Relaxed structures: GeSc2S2Te2

A uniaxial stress strained GeSc2S2Te2 along [010]. Positive strain is tensile. Indices refer to the conventional cell of the ordered crystal (Imm2). The atoms and the rest of the lattice relaxed, so that the only stress is the imposed one.

GeSc2S2Te2 (Imm2), unstable to distortion according to a learned potential, relaxed in r2SCAN+rVV10:
{"group": "Imm2", "cell": {"a": 5.465, "b": 5.718, "c": 11.093}, "sites": [["Ge", "2a", 0, 0, 0.0373], ["S", "2a", 0, 0, 0.2539], ["S", "2b", 0, 0.5, 0.9847], ["Sc", "2a", 0, 0, 0.487], ["Sc", "2b", 0, 0.5, 0.7573], ["Te", "2a", 0, 0, 0.7402], ["Te", "2b", 0, 0.5, 0.4895]]}

GeSc2S2Te2 (Imm2), -0.75% uniaxial strain along [010], relaxed in r2SCAN:
{"group": "Imm2", "cell": {"a": 5.496, "b": 5.702, "c": 11.182}, "sites": [["Ge", "2a", 0, 0, 0.0393], ["S", "2a", 0, 0, 0.254], ["S", "2b", 0, 0.5, 0.9832], ["Sc", "2a", 0, 0, 0.4863], ["Sc", "2b", 0, 0.5, 0.7576], ["Te", "2a", 0, 0, 0.7383], ["Te", "2b", 0, 0.5, 0.4913]]}

GeSc2S2Te2 (Imm2), -0.75% uniaxial strain along [010], relaxed in PBEsol:
{"group": "Imm2", "cell": {"a": 5.419, "b": 5.626, "c": 10.954}, "sites": [["Ge", "2a", 0, 0, 0.034], ["S", "2a", 0, 0, 0.2551], ["S", "2b", 0, 0.5, 0.987], ["Sc", "2a", 0, 0, 0.4873], ["Sc", "2b", 0, 0.5, 0.7574], ["Te", "2a", 0, 0, 0.7435], ["Te", "2b", 0, 0.5, 0.4858]]}

GeSc2S2Te2 (Imm2), -0.75% uniaxial strain along [010], relaxed in r2SCAN+rVV10:
{"group": "Imm2", "cell": {"a": 5.469, "b": 5.676, "c": 11.102}, "sites": [["Ge", "2a", 0, 0, 0.0375], ["S", "2a", 0, 0, 0.2539], ["S", "2b", 0, 0.5, 0.9849], ["Sc", "2a", 0, 0, 0.4867], ["Sc", "2b", 0, 0.5, 0.7574], ["Te", "2a", 0, 0, 0.7402], ["Te", "2b", 0, 0.5, 0.4894]]}

GeSc2S2Te2 (Imm2), +0.75% uniaxial strain along [010], relaxed in r2SCAN:
{"group": "Imm2", "cell": {"a": 5.488, "b": 5.788, "c": 11.163}, "sites": [["Ge", "2a", 0, 0, 0.039], ["S", "2a", 0, 0, 0.254], ["S", "2b", 0, 0.5, 0.9828], ["Sc", "2a", 0, 0, 0.487], ["Sc", "2b", 0, 0.5, 0.7574], ["Te", "2a", 0, 0, 0.7385], ["Te", "2b", 0, 0.5, 0.4913]]}

GeSc2S2Te2 (Imm2), +0.75% uniaxial strain along [010], relaxed in PBEsol:
{"group": "Imm2", "cell": {"a": 5.411, "b": 5.711, "c": 10.939}, "sites": [["Ge", "2a", 0, 0, 0.0335], ["S", "2a", 0, 0, 0.2552], ["S", "2b", 0, 0.5, 0.9868], ["Sc", "2a", 0, 0, 0.4876], ["Sc", "2b", 0, 0.5, 0.7574], ["Te", "2a", 0, 0, 0.7436], ["Te", "2b", 0, 0.5, 0.486]]}

GeSc2S2Te2 (Imm2), +0.75% uniaxial strain along [010], relaxed in r2SCAN+rVV10:
{"group": "Imm2", "cell": {"a": 5.461, "b": 5.761, "c": 11.085}, "sites": [["Ge", "2a", 0, 0, 0.0371], ["S", "2a", 0, 0, 0.254], ["S", "2b", 0, 0.5, 0.9845], ["Sc", "2a", 0, 0, 0.4873], ["Sc", "2b", 0, 0.5, 0.7573], ["Te", "2a", 0, 0, 0.7403], ["Te", "2b", 0, 0.5, 0.4895]]}

GeSc2S2Te2 (Imm2), +1.5% uniaxial strain along [010], relaxed in r2SCAN:
{"group": "Imm2", "cell": {"a": 5.483, "b": 5.832, "c": 11.156}, "sites": [["Ge", "2a", 0, 0, 0.0389], ["S", "2a", 0, 0, 0.254], ["S", "2b", 0, 0.5, 0.9826], ["Sc", "2a", 0, 0, 0.4873], ["Sc", "2b", 0, 0.5, 0.7573], ["Te", "2a", 0, 0, 0.7385], ["Te", "2b", 0, 0.5, 0.4914]]}

GeSc2S2Te2 (Imm2), +1.5% uniaxial strain along [010], relaxed in PBEsol:
{"group": "Imm2", "cell": {"a": 5.407, "b": 5.754, "c": 10.932}, "sites": [["Ge", "2a", 0, 0, 0.0333], ["S", "2a", 0, 0, 0.2552], ["S", "2b", 0, 0.5, 0.9867], ["Sc", "2a", 0, 0, 0.4878], ["Sc", "2b", 0, 0.5, 0.7575], ["Te", "2a", 0, 0, 0.7435], ["Te", "2b", 0, 0.5, 0.4861]]}

GeSc2S2Te2 (Imm2), +1.5% uniaxial strain along [010], relaxed in r2SCAN+rVV10:
{"group": "Imm2", "cell": {"a": 5.457, "b": 5.804, "c": 11.077}, "sites": [["Ge", "2a", 0, 0, 0.0369], ["S", "2a", 0, 0, 0.254], ["S", "2b", 0, 0.5, 0.9843], ["Sc", "2a", 0, 0, 0.4876], ["Sc", "2b", 0, 0.5, 0.7573], ["Te", "2a", 0, 0, 0.7403], ["Te", "2b", 0, 0.5, 0.4896]]}

GeSc2S2Te2 (Imm2), +1.5% uniaxial strain along [010], other dimensions held, relaxed in r2SCAN:
{"group": "Imm2", "cell": {"a": 5.491, "b": 5.832, "c": 11.176}, "sites": [["Ge", "2a", 0, 0, 0.0394], ["S", "2a", 0, 0, 0.254], ["S", "2b", 0, 0.5, 0.9823], ["Sc", "2a", 0, 0, 0.4872], ["Sc", "2b", 0, 0.5, 0.7574], ["Te", "2a", 0, 0, 0.7381], ["Te", "2b", 0, 0.5, 0.4916]]}

GeSc2S2Te2 (Imm2), +1.5% uniaxial strain along [010], other dimensions held, relaxed in PBEsol:
{"group": "Imm2", "cell": {"a": 5.415, "b": 5.754, "c": 10.946}, "sites": [["Ge", "2a", 0, 0, 0.0334], ["S", "2a", 0, 0, 0.2552], ["S", "2b", 0, 0.5, 0.9864], ["Sc", "2a", 0, 0, 0.4877], ["Sc", "2b", 0, 0.5, 0.7575], ["Te", "2a", 0, 0, 0.7433], ["Te", "2b", 0, 0.5, 0.4864]]}

GeSc2S2Te2 (Imm2), +1.5% uniaxial strain along [010], other dimensions held, relaxed in r2SCAN+rVV10:
{"group": "Imm2", "cell": {"a": 5.465, "b": 5.804, "c": 11.093}, "sites": [["Ge", "2a", 0, 0, 0.0372], ["S", "2a", 0, 0, 0.254], ["S", "2b", 0, 0.5, 0.9841], ["Sc", "2a", 0, 0, 0.4874], ["Sc", "2b", 0, 0.5, 0.7573], ["Te", "2a", 0, 0, 0.74], ["Te", "2b", 0, 0.5, 0.4899]]}
